Orthorhombic W2Ru5Pt from first principles

W2Ru5Pt was modelled from W2Ru5Co (Amm2; itself made from WRu3 by substitution) by replacing Co by Pt.

Structure relaxed by r2SCAN in our DFT code. Relaxed separately: the hybrid HSE06 (our DFT code), PBEsol (our DFT code) and the machine-learned potential PET-OMat-S.

Computing times, on virtual CPUs of a shared AMD EPYC server
Method | k-points | One run
r2SCAN (our DFT code) | 9×8×8 | 2.2 min on 1 CPU
PBEsol (our DFT code) | 9×8×8 | 86 s on 1 CPU
OFR2 (VASP) | 9×8×8 | not given
r2SCAN+rVV10 (our DFT code) | 9×8×8 | 2.2 min on 2 CPUs
HSE06 (our DFT code) | 7×7×7 | 71 s on 6 CPUs
HSE12 (our DFT code) | 7×7×7 | 72 s on 6 CPUs
PET-OMat-S | n/a | under 1 s on 1 CPU
One run is the wall time to compute the 8-atom cell from scratch, at fixed geometry with those k-points, plus any analysis of its bands, orbitals and charges, which differs between methods.

HSE06 tends to make a metal's bands too wide and its moments too large, so a GGA is often nearer to measurement. The density of states is a broadened average over interpolated bands, and can be 20% or more from the value at the Fermi level itself. A review of the runs doubts the density of states from r2SCAN (our DFT code) and r2SCAN+rVV10 (our DFT code), as the average over energy may be far from the value at the Fermi level itself, and can even change the other way.

The crystal is orthorhombic (Amm2). Its primitive cell in extended XYZ format, in Å:
8
Lattice="4.3574 0 0 0 2.7528 4.73 0 -2.7528 4.73" pbc="T T T"
Pt 0 0 1.562
Ru 2.179 1.369 5.499
Ru 2.179 -1.369 5.499
Ru 2.179 0 7.884
Ru 0 -1.362 3.953
Ru 0 1.362 3.953
W 0 0 6.29
W 2.179 0 3.2

Property | r2SCAN | HSE06 | PBEsol | PET-OMat-S
Formation energy (eV/atom) | −0.156 | −0.218 | −0.164 | −0.161
Volume per atom (Å³) | 14.18 | 13.97 | 14.00 | 14.47
Bulk modulus (GPa) | 333 | n/a | 340 | 284
Density of states at E_F (states/eV per atom) | 0.62 | 0.36 | 0.66 | n/a
Shear modulus (GPa) | 189 | n/a | 196 | 150
Debye temperature from elasticity (K) | 476 | n/a | 483 | 426
Highest phonon at Γ (cm⁻¹) | n/a | n/a | 250 | 247

It has no band gap in r2SCAN, and the states at the Fermi level are mainly Ru d. It has none in HSE06 or HSE12 either.

At 0 K, PBEsol finds no imaginary vibration at the zone centre.